MgP2H8 (P-3m1)

This crystal was modelled from MgB2F8 (P-3m1; itself made from MgAl2H8 by substitution) by replacing F by H, then replacing B by P.

How was it computed?
We optimised the atoms and lattice with plane-wave rev-vdW-DF2 in VASP, keeping the symmetry. For comparison we relaxed it with LDA (GPAW).

Computing times, on virtual CPUs of a shared server
Method | k-points | One run
rev-vdW-DF2 (VASP) | 8×8×6 | not given
LDA (GPAW) | 8×8×6 | 62 s on 2 CPUs
r2SCAN+rVV10 (VASP) | 8×8×6 | not given
One run is the wall time to compute the 11-atom cell from scratch, at fixed geometry with those k-points, plus any analysis of its bands, orbitals and charges, which differs between methods.

An atom moved by 1.2 Å as the cell relaxed, so its bonds may not be those that it was built with. A machine-learned potential finds that this structure, once disturbed, distorts and gains at least 222 meV per atom. The density of states is a broadened average over interpolated bands, and can be 20% or more from the value at the Fermi level itself. rev-vdW-DF2: This metal's phonons change too much with the k-mesh or smearing to give. The formation energy's elemental references include orthorhombic P.

What does the calculation predict?
Property | rev-vdW-DF2 | LDA
Formation energy (eV/atom) | 0.434 | 0.261
Volume per atom (Å³) | 10.08 | 8.56
Density of states within 0.4 eV of E_F (states/eV per atom) | 0.27 | 0.21

It has no band gap in rev-vdW-DF2, and the states at the Fermi level are mainly H s and P p.

What is known of its stability?
At 0 K, rev-vdW-DF2 finds it unstable, with imaginary vibration at the zone centre (down to 541i cm⁻¹). In rev-vdW-DF2 it is unstable against its elements.

Where are the atoms?
The crystal is trigonal (P-3m1). Its primitive cell in extended XYZ format, in Å:
11
Lattice="4.7522 0 0 -2.3761 4.1155 0 0 0 5.6705" pbc="T T T"
P 0 2.744 3.215
P 2.376 1.372 2.456
H 3.493 0.727 1.669
H 2.376 2.661 1.669
H 1.26 0.727 1.669
H 0 2.744 1.671
H 2.376 1.372 3.999
H -1.117 3.388 4.001
H 0 1.454 4.001
H 1.117 3.388 4.001
Mg 0 0 0